Relaxed structures: Rb2BaO2

In Rb2BaO2, one Ba atom in 7 was replaced by Na, Y or La. All runs used one cell of 35 atoms, in which the atoms and the lattice relaxed.

Na substituting for Ba in Rb2BaO2 (C2/m), 1 in 7, spin-polarized, relaxed in PBEsol:
{"group": "P-1", "cell": {"a": 10.459, "b": 10.495, "c": 10.623, "alpha": 95.49, "beta": 101.73, "gamma": 119.88}, "sites": [["Ba", "2i", 0.142, 0.4228, 0.0003], ["Ba", "2i", 0.281, 0.8581, 0.0003], ["Ba", "2i", 0.4228, 0.2804, 0.9997], ["Na", "1a", 0, 0, 0], ["O", "2i", 0.0436, 0.5828, 0.8497], ["O", "2i", 0.1028, 0.8416, 0.1521], ["O", "2i", 0.1968, 0.0091, 0.8486], ["O", "2i", 0.2525, 0.2908, 0.1526], ["O", "2i", 0.3237, 0.4316, 0.8495], ["O", "2i", 0.3855, 0.7072, 0.149], ["O", "2i", 0.475, 0.8631, 0.8492], ["Rb", "2i", 0.0503, 0.2576, 0.2815], ["Rb", "2i", 0.0856, 0.1526, 0.7186], ["Rb", "2i", 0.1944, 0.6897, 0.2893], ["Rb", "2i", 0.2348, 0.5898, 0.714], ["Rb", "2i", 0.3251, 0.1212, 0.2817], ["Rb", "2i", 0.3831, 0.017, 0.7102], ["Rb", "2i", 0.4876, 0.5603, 0.2893]]}

Y substituting for Ba in Rb2BaO2 (C2/m), 1 in 7, spin-polarized, relaxed in PBEsol:
{"group": "P-1", "cell": {"a": 10.296, "b": 10.297, "c": 11.828, "alpha": 77.99, "beta": 88.09, "gamma": 60.02}, "sites": [["Ba", "2i", 0.1428, 0.5746, 0.9999], ["Ba", "2i", 0.2825, 0.1429, 0.9997], ["Ba", "2i", 0.4254, 0.7174, 0.0001], ["O", "2i", 0.028, 0.2006, 0.8861], ["O", "2i", 0.1046, 0.3498, 0.1334], ["O", "2i", 0.1548, 0.826, 0.8861], ["O", "2i", 0.2198, 0.9263, 0.1139], ["O", "2i", 0.3185, 0.3738, 0.8613], ["O", "2i", 0.4034, 0.4819, 0.1338], ["O", "2i", 0.4645, 0.9492, 0.866], ["Rb", "2i", 0.0669, 0.4458, 0.7442], ["Rb", "2i", 0.0732, 0.1142, 0.2544], ["Rb", "2i", 0.2065, 0.0288, 0.7455], ["Rb", "2i", 0.2157, 0.6915, 0.2544], ["Rb", "2i", 0.3427, 0.6098, 0.7443], ["Rb", "2i", 0.3612, 0.2574, 0.2601], ["Rb", "2i", 0.4927, 0.8306, 0.2557], ["Y", "1a", 0, 0, 0]]}

Y substituting for Ba in Rb2BaO2 (C2/m), 1 in 7, spin-polarized, relaxed in r2SCAN:
{"group": "P-1", "cell": {"a": 10.39, "b": 10.399, "c": 12.407, "alpha": 91.22, "beta": 99.61, "gamma": 119.97}, "sites": [["Ba", "2i", 0.1429, 0.4255, 0.0003], ["Ba", "2i", 0.2827, 0.8572, 0.0003], ["Ba", "2i", 0.4254, 0.2826, 0.9998], ["O", "2i", 0.0535, 0.5895, 0.8711], ["O", "2i", 0.0711, 0.8514, 0.1093], ["O", "2i", 0.1762, 0.0221, 0.8907], ["O", "2i", 0.1976, 0.2252, 0.1093], ["O", "2i", 0.3527, 0.4576, 0.8712], ["O", "2i", 0.3709, 0.6888, 0.1333], ["O", "2i", 0.4846, 0.8887, 0.8711], ["Rb", "2i", 0.0229, 0.2292, 0.2435], ["Rb", "2i", 0.12, 0.194, 0.7565], ["Rb", "2i", 0.1636, 0.6719, 0.2443], ["Rb", "2i", 0.2629, 0.6252, 0.7508], ["Rb", "2i", 0.3034, 0.0864, 0.2435], ["Rb", "2i", 0.3942, 0.0539, 0.7558], ["Rb", "2i", 0.4379, 0.5041, 0.2443], ["Y", "1a", 0, 0, 0]]}

La substituting for Ba in Rb2BaO2 (C2/m), 1 in 7, spin-polarized, relaxed in PBEsol:
{"group": "P-1", "cell": {"a": 10.388, "b": 10.389, "c": 12.032, "alpha": 74.66, "beta": 85.28, "gamma": 60.02}, "sites": [["Ba", "2i", 0.143, 0.5715, 0.9999], ["Ba", "2i", 0.2855, 0.1431, 0.9999], ["Ba", "2i", 0.4285, 0.7145, 0], ["La", "1a", 0, 0, 0], ["O", "2i", 0.0333, 0.2156, 0.881], ["O", "2i", 0.1018, 0.3414, 0.1318], ["O", "2i", 0.1654, 0.824, 0.8809], ["O", "2i", 0.2263, 0.9164, 0.1191], ["O", "2i", 0.323, 0.3799, 0.8647], ["O", "2i", 0.3971, 0.4759, 0.1322], ["O", "2i", 0.4684, 0.9541, 0.8676], ["Rb", "2i", 0.0664, 0.1037, 0.2551], ["Rb", "2i", 0.0753, 0.4604, 0.7459], ["Rb", "2i", 0.211, 0.6738, 0.255], ["Rb", "2i", 0.2185, 0.0412, 0.7449], ["Rb", "2i", 0.3529, 0.2447, 0.2576], ["Rb", "2i", 0.3529, 0.62, 0.746], ["Rb", "2i", 0.4871, 0.8174, 0.254]]}

La substituting for Ba in Rb2BaO2 (C2/m), 1 in 7, spin-polarized, relaxed in r2SCAN:
{"group": "P-1", "cell": {"a": 10.487, "b": 10.497, "c": 12.449, "alpha": 94.58, "beta": 100.33, "gamma": 119.97}, "sites": [["Ba", "2i", 0.1431, 0.4286, 0.0002], ["Ba", "2i", 0.2855, 0.857, 0.0001], ["Ba", "2i", 0.4286, 0.2855, 0.9999], ["La", "1a", 0, 0, 0], ["O", "2i", 0.0468, 0.5783, 0.8707], ["O", "2i", 0.0828, 0.8568, 0.1164], ["O", "2i", 0.1764, 0.0113, 0.8836], ["O", "2i", 0.2148, 0.2481, 0.1165], ["O", "2i", 0.3424, 0.4442, 0.8708], ["O", "2i", 0.3791, 0.702, 0.1321], ["O", "2i", 0.4766, 0.8739, 0.8707], ["Rb", "2i", 0.039, 0.2582, 0.2482], ["Rb", "2i", 0.1059, 0.1724, 0.7519], ["Rb", "2i", 0.1805, 0.6946, 0.2467], ["Rb", "2i", 0.2464, 0.5996, 0.7494], ["Rb", "2i", 0.3248, 0.1134, 0.2482], ["Rb", "2i", 0.381, 0.029, 0.7533], ["Rb", "2i", 0.4571, 0.5326, 0.2468]]}
